Relaxed structures: Cs2ZrCl6

A uniaxial stress strained Cs2ZrCl6 along [1-100]. Positive strain is tensile. Indices refer to the conventional cell of the ordered crystal (P-3m1). The atoms and the rest of the lattice relaxed, so that the only stress is the imposed one.

Cs2ZrCl6 (P-3m1), relaxed in PBEsol (our DFT code):
{"group": "P-3m1", "cell": {"a": 7.233, "c": 5.992}, "sites": [["Cl", "6i", 0.162, 0.3241, 0.2324], ["Cs", "2d", "1/3", "2/3", 0.7396], ["Zr", "1a", 0, 0, 0]]}

Cs2ZrCl6 (P-3m1), relaxed in vdW-DF-cx (VASP):
{"group": "P-3m1", "cell": {"a": 7.239, "c": 5.947}, "sites": [["Cl", "6i", 0.1625, 0.3249, 0.2351], ["Cs", "2d", "1/3", "2/3", 0.7394], ["Zr", "1a", 0, 0, 0]]}

Cs2ZrCl6 (P-3m1), relaxed in MS1 (VASP):
{"group": "P-3m1", "cell": {"a": 7.445, "c": 6.211}, "sites": [["Cl", "6i", 0.159, 0.318, 0.226], ["Cs", "2d", "1/3", "2/3", 0.7345], ["Zr", "1a", 0, 0, 0]]}

Cs2ZrCl6 (P-3m1), relaxed in r2SCAN+D3(BJ)+SOC (our DFT code):
{"group": "P-3m1", "cell": {"a": 7.271, "c": 5.968}, "sites": [["Cl", "6i", 0.1622, 0.3243, 0.2342], ["Cs", "2d", "1/3", "2/3", 0.734], ["Zr", "1a", 0, 0, 0]]}

Cs2ZrCl6 (P-3m1), relaxed in HSE12+SOC (our DFT code):
{"group": "P-3m1", "cell": {"a": 7.399, "c": 6.216}, "sites": [["Cl", "6i", 0.1589, 0.3177, 0.2245], ["Cs", "2d", "1/3", "2/3", 0.7399], ["Zr", "1a", 0, 0, 0]]}

Cs2ZrCl6 (P-3m1), +0.5% uniaxial strain along [1-100], relaxed in HSE06 (our DFT code):
{"group": "C2/m", "cell": {"a": 12.909, "b": 7.404, "c": 6.225, "beta": 90.23}, "sites": [["Cl", "4i", 0.1578, 0, 0.7763], ["Cl", "8j", 0.0792, 0.2384, 0.2248], ["Cs", "4i", 0.1666, 0.5, 0.74], ["Zr", "2a", 0, 0, 0]]}

Cs2ZrCl6 (P-3m1), +0.5% uniaxial strain along [1-100], relaxed in PBEsol (our DFT code):
{"group": "C2/m", "cell": {"a": 12.591, "b": 7.223, "c": 5.987, "beta": 90.08}, "sites": [["Cl", "4i", 0.1614, 0, 0.7678], ["Cl", "8j", 0.0808, 0.2434, 0.2327], ["Cs", "4i", 0.1669, 0.5, 0.7399], ["Zr", "2a", 0, 0, 0]]}

Cs2ZrCl6 (P-3m1), +0.5% uniaxial strain along [1-100], relaxed in r2SCAN (our DFT code):
{"group": "C2/m", "cell": {"a": 12.776, "b": 7.328, "c": 6.054, "beta": 90.09}, "sites": [["Cl", "4i", 0.1602, 0, 0.7692], ["Cl", "8j", 0.0802, 0.2417, 0.2314], ["Cs", "4i", 0.1669, 0.5, 0.7349], ["Zr", "2a", 0, 0, 0]]}

Cs2ZrCl6 (P-3m1), +0.5% uniaxial strain along [1-100], relaxed in vdW-DF-cx (VASP):
{"group": "C2/m", "cell": {"a": 12.602, "b": 7.229, "c": 5.942, "beta": 90.04}, "sites": [["Cl", "4i", 0.1619, 0, 0.7651], ["Cl", "8j", 0.0809, 0.244, 0.2354], ["Cs", "4i", 0.167, 0.5, 0.7397], ["Zr", "2a", 0, 0, 0]]}

Cs2ZrCl6 (P-3m1), +0.5% uniaxial strain along [1-100], relaxed in MS1 (VASP):
{"group": "C2/m", "cell": {"a": 12.96, "b": 7.433, "c": 6.205, "beta": 90.15}, "sites": [["Cl", "4i", 0.1582, 0, 0.7745], ["Cl", "8j", 0.0793, 0.2388, 0.2264], ["Cs", "4i", 0.1669, 0.5, 0.7349], ["Zr", "2a", 0, 0, 0]]}

Cs2ZrCl6 (P-3m1), +0.5% uniaxial strain along [1-100], relaxed in r2SCAN+D3(BJ)+SOC (our DFT code):
{"group": "C2/m", "cell": {"a": 12.656, "b": 7.26, "c": 5.962, "beta": 90.04}, "sites": [["Cl", "4i", 0.1616, 0, 0.766], ["Cl", "8j", 0.0808, 0.2435, 0.2344], ["Cs", "4i", 0.167, 0.5, 0.7343], ["Zr", "2a", 0, 0, 0]]}

Cs2ZrCl6 (P-3m1), +0.5% uniaxial strain along [1-100], relaxed in HSE12+SOC (our DFT code):
{"group": "C2/m", "cell": {"a": 12.88, "b": 7.387, "c": 6.211, "beta": 90.24}, "sites": [["Cl", "4i", 0.158, 0, 0.7762], ["Cl", "8j", 0.0793, 0.2387, 0.225], ["Cs", "4i", 0.1666, 0.5, 0.7404], ["Zr", "2a", 0, 0, 0]]}

Cs2ZrCl6 (P-3m1), +1% uniaxial strain along [1-100], relaxed in HSE06 (our DFT code):
{"group": "C2/m", "cell": {"a": 12.973, "b": 7.392, "c": 6.22, "beta": 90.47}, "sites": [["Cl", "4i", 0.157, 0, 0.777], ["Cl", "8j", 0.0791, 0.2387, 0.2253], ["Cs", "4i", 0.1666, 0.5, 0.7405], ["Zr", "2a", 0, 0, 0]]}

Cs2ZrCl6 (P-3m1), +1% uniaxial strain along [1-100], relaxed in PBEsol (our DFT code):
{"group": "C2/m", "cell": {"a": 12.654, "b": 7.213, "c": 5.981, "beta": 90.17}, "sites": [["Cl", "4i", 0.1607, 0, 0.768], ["Cl", "8j", 0.0805, 0.2437, 0.2329], ["Cs", "4i", 0.1671, 0.5, 0.7403], ["Zr", "2a", 0, 0, 0]]}

Cs2ZrCl6 (P-3m1), +1% uniaxial strain along [1-100], relaxed in r2SCAN (our DFT code):
{"group": "C2/m", "cell": {"a": 12.84, "b": 7.318, "c": 6.048, "beta": 90.16}, "sites": [["Cl", "4i", 0.1596, 0, 0.7695], ["Cl", "8j", 0.0799, 0.2419, 0.2316], ["Cs", "4i", 0.1671, 0.5, 0.7353], ["Zr", "2a", 0, 0, 0]]}

Cs2ZrCl6 (P-3m1), +1% uniaxial strain along [1-100], relaxed in vdW-DF-cx (VASP):
{"group": "C2/m", "cell": {"a": 12.665, "b": 7.22, "c": 5.937, "beta": 90.08}, "sites": [["Cl", "4i", 0.1613, 0, 0.7653], ["Cl", "8j", 0.0806, 0.2442, 0.2356], ["Cs", "4i", 0.1673, 0.5, 0.74], ["Zr", "2a", 0, 0, 0]]}

Cs2ZrCl6 (P-3m1), +1% uniaxial strain along [1-100], relaxed in MS1 (VASP):
{"group": "C2/m", "cell": {"a": 13.025, "b": 7.421, "c": 6.199, "beta": 90.31}, "sites": [["Cl", "4i", 0.1575, 0, 0.775], ["Cl", "8j", 0.0791, 0.2391, 0.2268], ["Cs", "4i", 0.1669, 0.5, 0.7354], ["Zr", "2a", 0, 0, 0]]}

Cs2ZrCl6 (P-3m1), +1% uniaxial strain along [1-100], relaxed in r2SCAN+D3(BJ)+SOC (our DFT code):
{"group": "C2/m", "cell": {"a": 12.719, "b": 7.25, "c": 5.956, "beta": 90.09}, "sites": [["Cl", "4i", 0.161, 0, 0.7661], ["Cl", "8j", 0.0805, 0.2438, 0.2346], ["Cs", "4i", 0.1674, 0.5, 0.7345], ["Zr", "2a", 0, 0, 0]]}

Cs2ZrCl6 (P-3m1), +1% uniaxial strain along [1-100], relaxed in HSE12+SOC (our DFT code):
{"group": "C2/m", "cell": {"a": 12.944, "b": 7.375, "c": 6.207, "beta": 90.5}, "sites": [["Cl", "4i", 0.1571, 0, 0.7769], ["Cl", "8j", 0.0792, 0.239, 0.2255], ["Cs", "4i", 0.1665, 0.5, 0.741], ["Zr", "2a", 0, 0, 0]]}

Cs2ZrCl6 (P-3m1), +1.5% uniaxial strain along [1-100], relaxed in HSE06 (our DFT code):
{"group": "C2/m", "cell": {"a": 13.038, "b": 7.381, "c": 6.217, "beta": 90.72}, "sites": [["Cl", "4i", 0.1561, 0, 0.7777], ["Cl", "8j", 0.079, 0.239, 0.2257], ["Cs", "4i", 0.1664, 0.5, 0.7412], ["Zr", "2a", 0, 0, 0]]}

Cs2ZrCl6 (P-3m1), +1.5% uniaxial strain along [1-100], relaxed in PBEsol (our DFT code):
{"group": "C2/m", "cell": {"a": 12.716, "b": 7.203, "c": 5.976, "beta": 90.26}, "sites": [["Cl", "4i", 0.16, 0, 0.7683], ["Cl", "8j", 0.0803, 0.2439, 0.2332], ["Cs", "4i", 0.1673, 0.5, 0.7407], ["Zr", "2a", 0, 0, 0]]}

Cs2ZrCl6 (P-3m1), +1.5% uniaxial strain along [1-100], relaxed in r2SCAN (our DFT code):
{"group": "C2/m", "cell": {"a": 12.903, "b": 7.308, "c": 6.042, "beta": 90.23}, "sites": [["Cl", "4i", 0.1589, 0, 0.7697], ["Cl", "8j", 0.0797, 0.2422, 0.2319], ["Cs", "4i", 0.1673, 0.5, 0.7357], ["Zr", "2a", 0, 0, 0]]}

Cs2ZrCl6 (P-3m1), +1.5% uniaxial strain along [1-100], relaxed in vdW-DF-cx (VASP):
{"group": "C2/m", "cell": {"a": 12.727, "b": 7.211, "c": 5.932, "beta": 90.12}, "sites": [["Cl", "4i", 0.1607, 0, 0.7656], ["Cl", "8j", 0.0803, 0.2445, 0.2358], ["Cs", "4i", 0.1676, 0.5, 0.7403], ["Zr", "2a", 0, 0, 0]]}

Cs2ZrCl6 (P-3m1), +1.5% uniaxial strain along [1-100], relaxed in MS1 (VASP):
{"group": "C2/m", "cell": {"a": 13.089, "b": 7.41, "c": 6.194, "beta": 90.46}, "sites": [["Cl", "4i", 0.1568, 0, 0.7755], ["Cl", "8j", 0.0789, 0.2394, 0.2272], ["Cs", "4i", 0.167, 0.5, 0.7359], ["Zr", "2a", 0, 0, 0]]}

Cs2ZrCl6 (P-3m1), +1.5% uniaxial strain along [1-100], relaxed in r2SCAN+D3(BJ)+SOC (our DFT code):
{"group": "C2/m", "cell": {"a": 12.782, "b": 7.241, "c": 5.949, "beta": 90.12}, "sites": [["Cl", "4i", 0.1604, 0, 0.7663], ["Cl", "8j", 0.0802, 0.2441, 0.2349], ["Cs", "4i", 0.1677, 0.5, 0.7348], ["Zr", "2a", 0, 0, 0]]}

Cs2ZrCl6 (P-3m1), +1.5% uniaxial strain along [1-100], relaxed in HSE12+SOC (our DFT code):
{"group": "C2/m", "cell": {"a": 13.008, "b": 7.364, "c": 6.203, "beta": 90.77}, "sites": [["Cl", "4i", 0.1563, 0, 0.7778], ["Cl", "8j", 0.0792, 0.2393, 0.226], ["Cs", "4i", 0.1664, 0.5, 0.7416], ["Zr", "2a", 0, 0, 0]]}

Cs2ZrCl6 (P-3m1), +1.5% uniaxial strain along [1-100], other dimensions held, relaxed in HSE06 (our DFT code):
{"group": "C2/m", "cell": {"a": 13.037, "b": 7.416, "c": 6.23, "beta": 90.0}, "sites": [["Cl", "4i", 0.1568, 0, 0.2241], ["Cl", "8j", 0.0784, 0.238, 0.7759], ["Cs", "4i", 0.167, 0.5, 0.2579], ["Zr", "2a", 0, 0, 0]]}

Cs2ZrCl6 (P-3m1), +1.5% uniaxial strain along [1-100], other dimensions held, relaxed in PBEsol (our DFT code):
{"group": "C2/m", "cell": {"a": 12.716, "b": 7.233, "c": 5.992, "beta": 90.0}, "sites": [["Cl", "4i", 0.1602, 0, 0.2319], ["Cl", "8j", 0.0801, 0.2431, 0.7678], ["Cs", "4i", 0.1673, 0.5, 0.2589], ["Zr", "2a", 0, 0, 0]]}

Cs2ZrCl6 (P-3m1), +1.5% uniaxial strain along [1-100], other dimensions held, relaxed in r2SCAN (our DFT code):
{"group": "C2/m", "cell": {"a": 12.903, "b": 7.34, "c": 6.06, "beta": 90.0}, "sites": [["Cl", "4i", 0.1591, 0, 0.2305], ["Cl", "8j", 0.0795, 0.2413, 0.7691], ["Cs", "4i", 0.1673, 0.5, 0.264], ["Zr", "2a", 0, 0, 0]]}

Cs2ZrCl6 (P-3m1), +1.5% uniaxial strain along [1-100], other dimensions held, relaxed in vdW-DF-cx (VASP):
{"group": "C2/m", "cell": {"a": 12.728, "b": 7.24, "c": 5.947, "beta": 90.0}, "sites": [["Cl", "4i", 0.1608, 0, 0.2343], ["Cl", "8j", 0.0802, 0.2437, 0.765], ["Cs", "4i", 0.1674, 0.5, 0.2595], ["Zr", "2a", 0, 0, 0]]}

Cs2ZrCl6 (P-3m1), +1.5% uniaxial strain along [1-100], other dimensions held, relaxed in MS1 (VASP):
{"group": "C2/m", "cell": {"a": 13.089, "b": 7.445, "c": 6.211, "beta": 90.0}, "sites": [["Cl", "4i", 0.1571, 0, 0.2257], ["Cl", "8j", 0.0786, 0.2385, 0.7742], ["Cs", "4i", 0.1671, 0.5, 0.2636], ["Zr", "2a", 0, 0, 0]]}

Cs2ZrCl6 (P-3m1), +1.5% uniaxial strain along [1-100], other dimensions held, relaxed in r2SCAN+D3(BJ)+SOC (our DFT code):
{"group": "C2/m", "cell": {"a": 12.782, "b": 7.271, "c": 5.969, "beta": 90.0}, "sites": [["Cl", "4i", 0.1605, 0, 0.2335], ["Cl", "8j", 0.0801, 0.2433, 0.7659], ["Cs", "4i", 0.1675, 0.5, 0.2653], ["Zr", "2a", 0, 0, 0]]}

Cs2ZrCl6 (P-3m1), +1.5% uniaxial strain along [1-100], other dimensions held, relaxed in HSE12+SOC (our DFT code):
{"group": "C2/m", "cell": {"a": 13.008, "b": 7.399, "c": 6.218, "beta": 90.0}, "sites": [["Cl", "4i", 0.1569, 0, 0.2242], ["Cl", "8j", 0.0785, 0.2383, 0.7758], ["Cs", "4i", 0.167, 0.5, 0.2573], ["Zr", "2a", 0, 0, 0]]}
